Relaxed structures: SiGe

Shear strain was applied to SiGe between [001] and [010]. The strain is the decrease of the right angle between them, in hundredths of a radian. Indices refer to the conventional cell of the ordered crystal (Ama2). On the cubic axes of the simpler crystal in which Si and Ge aren't told apart, [001] is of the type <110> and [010] is of the type <100>. Only the atoms relaxed in the strained cells.

SiGe (Ama2), relaxed in PBE (GPAW):
{"group": "Ama2", "cell": {"a": 3.97, "b": 11.215, "c": 7.939}, "sites": [["Ge", "4b", 0.25, 0.0642, 0.1842], ["Ge", "4b", 0.25, 0.1892, 0.4407], ["Si", "4b", 0.25, 0.0609, 0.691], ["Si", "4b", 0.25, 0.1858, 0.9341]]}

SiGe (Ama2), relaxed in PBE+rVV10L (VASP):
{"group": "Ama2", "cell": {"a": 3.948, "b": 11.152, "c": 7.894}, "sites": [["Ge", "4b", 0.25, 0.0643, 0.1843], ["Ge", "4b", 0.25, 0.1893, 0.4408], ["Si", "4b", 0.25, 0.061, 0.6907], ["Si", "4b", 0.25, 0.1859, 0.9342]]}

SiGe (Ama2), relaxed in rSCAN (GPAW):
{"group": "Ama2", "cell": {"a": 3.928, "b": 11.1, "c": 7.854}, "sites": [["Ge", "4b", 0.25, 0.064, 0.1847], ["Ge", "4b", 0.25, 0.189, 0.4403], ["Si", "4b", 0.25, 0.0611, 0.6905], ["Si", "4b", 0.25, 0.186, 0.9345]]}

SiGe (Ama2), +1.5% shear strain between [001] and [010], relaxed in PBE (GPAW):
{"group": "Pm", "cell": {"a": 6.822, "b": 3.97, "c": 6.919, "beta": 109.42}, "sites": [["Ge", "1a", 0.7492, 0, 0.3708], ["Ge", "1a", 0.8791, 0, 0.7509], ["Ge", "1b", 0.3693, 0.5, 0.7478], ["Ge", "1b", 0.7522, 0.5, 0.8808], ["Si", "1a", 0.2523, 0, 0.8806], ["Si", "1a", 0.3693, 0, 0.2474], ["Si", "1b", 0.2489, 0.5, 0.3704], ["Si", "1b", 0.8796, 0.5, 0.2512]]}

SiGe (Ama2), +1.5% shear strain between [001] and [010], relaxed in rSCAN (GPAW):
{"group": "Pm", "cell": {"a": 6.751, "b": 3.929, "c": 6.847, "beta": 109.44}, "sites": [["Ge", "1a", 0.7494, 0, 0.3714], ["Ge", "1a", 0.8785, 0, 0.7508], ["Ge", "1b", 0.3699, 0.5, 0.748], ["Ge", "1b", 0.752, 0.5, 0.8801], ["Si", "1a", 0.2521, 0, 0.8799], ["Si", "1a", 0.37, 0, 0.2477], ["Si", "1b", 0.2492, 0.5, 0.3711], ["Si", "1b", 0.8789, 0.5, 0.251]]}

SiGe (Ama2), +1.5% shear strain between [001] and [010], relaxed in LDA (CP2K):
{"group": "Pm", "cell": {"a": 6.665, "b": 3.88, "c": 6.76, "beta": 109.43}, "sites": [["Ge", "1a", 0.7496, 0, 0.3719], ["Ge", "1a", 0.8781, 0, 0.7507], ["Ge", "1b", 0.3704, 0.5, 0.7482], ["Ge", "1b", 0.752, 0.5, 0.8797], ["Si", "1a", 0.2518, 0, 0.8792], ["Si", "1a", 0.3706, 0, 0.2478], ["Si", "1b", 0.2494, 0.5, 0.3718], ["Si", "1b", 0.8782, 0.5, 0.2507]]}

SiGe (Ama2), +3% shear strain between [001] and [010], relaxed in PBE (GPAW):
{"group": "Pm", "cell": {"a": 6.773, "b": 3.97, "c": 6.968, "beta": 109.42}, "sites": [["Ge", "1a", 0.7499, 0, 0.3715], ["Ge", "1a", 0.8783, 0, 0.7503], ["Ge", "1b", 0.3685, 0.5, 0.7471], ["Ge", "1b", 0.753, 0.5, 0.8817], ["Si", "1a", 0.2529, 0, 0.8811], ["Si", "1a", 0.3686, 0, 0.2467], ["Si", "1b", 0.2497, 0.5, 0.3709], ["Si", "1b", 0.8791, 0.5, 0.2507]]}

SiGe (Ama2), +3% shear strain between [001] and [010], relaxed in rSCAN (GPAW):
{"group": "Pm", "cell": {"a": 6.703, "b": 3.929, "c": 6.895, "beta": 109.44}, "sites": [["Ge", "1a", 0.7501, 0, 0.3722], ["Ge", "1a", 0.8777, 0, 0.7502], ["Ge", "1b", 0.3691, 0.5, 0.7473], ["Ge", "1b", 0.7527, 0.5, 0.8809], ["Si", "1a", 0.2527, 0, 0.8803], ["Si", "1a", 0.3694, 0, 0.247], ["Si", "1b", 0.2499, 0.5, 0.3716], ["Si", "1b", 0.8784, 0.5, 0.2505]]}

SiGe (Ama2), +3% shear strain between [001] and [010], relaxed in LDA (CP2K):
{"group": "Pm", "cell": {"a": 6.617, "b": 3.88, "c": 6.807, "beta": 109.43}, "sites": [["Ge", "1a", 0.7503, 0, 0.3726], ["Ge", "1a", 0.8773, 0, 0.7501], ["Ge", "1b", 0.3696, 0.5, 0.7475], ["Ge", "1b", 0.7527, 0.5, 0.8805], ["Si", "1a", 0.2524, 0, 0.8796], ["Si", "1a", 0.3699, 0, 0.247], ["Si", "1b", 0.2502, 0.5, 0.3724], ["Si", "1b", 0.8776, 0.5, 0.2502]]}

SiGe (Ama2), +4.5% shear strain between [001] and [010], relaxed in PBE (GPAW):
{"group": "Pm", "cell": {"a": 6.725, "b": 3.97, "c": 7.016, "beta": 109.43}, "sites": [["Ge", "1a", 0.7506, 0, 0.3723], ["Ge", "1a", 0.8775, 0, 0.7498], ["Ge", "1b", 0.3678, 0.5, 0.7464], ["Ge", "1b", 0.7539, 0.5, 0.8826], ["Si", "1a", 0.2536, 0, 0.8815], ["Si", "1a", 0.3679, 0, 0.2459], ["Si", "1b", 0.2504, 0.5, 0.3713], ["Si", "1b", 0.8784, 0.5, 0.2503]]}

SiGe (Ama2), +4.5% shear strain between [001] and [010], relaxed in PBE+rVV10L (VASP):
{"group": "Pm", "cell": {"a": 6.687, "b": 3.948, "c": 6.977, "beta": 109.43}, "sites": [["Ge", "1a", 0.7505, 0, 0.3723], ["Ge", "1a", 0.8774, 0, 0.7497], ["Ge", "1b", 0.3677, 0.5, 0.7462], ["Ge", "1b", 0.7539, 0.5, 0.8828], ["Si", "1a", 0.2537, 0, 0.8811], ["Si", "1a", 0.3681, 0, 0.2459], ["Si", "1b", 0.2507, 0.5, 0.3718], ["Si", "1b", 0.878, 0.5, 0.2503]]}

SiGe (Ama2), +4.5% shear strain between [001] and [010], relaxed in rSCAN (GPAW):
{"group": "Pm", "cell": {"a": 6.655, "b": 3.929, "c": 6.943, "beta": 109.45}, "sites": [["Ge", "1a", 0.7508, 0, 0.3729], ["Ge", "1a", 0.8769, 0, 0.7497], ["Ge", "1b", 0.3683, 0.5, 0.7466], ["Ge", "1b", 0.7534, 0.5, 0.8817], ["Si", "1a", 0.2534, 0, 0.8807], ["Si", "1a", 0.3687, 0, 0.2463], ["Si", "1b", 0.2507, 0.5, 0.3721], ["Si", "1b", 0.8778, 0.5, 0.25]]}

SiGe (Ama2), +4.5% shear strain between [001] and [010], relaxed in LDA (CP2K):
{"group": "Pm", "cell": {"a": 6.57, "b": 3.88, "c": 6.855, "beta": 109.44}, "sites": [["Ge", "1a", 0.751, 0, 0.3733], ["Ge", "1a", 0.8765, 0, 0.7496], ["Ge", "1b", 0.3689, 0.5, 0.7468], ["Ge", "1b", 0.7535, 0.5, 0.8814], ["Si", "1a", 0.2531, 0, 0.88], ["Si", "1a", 0.3691, 0, 0.2462], ["Si", "1b", 0.251, 0.5, 0.3729], ["Si", "1b", 0.877, 0.5, 0.2498]]}
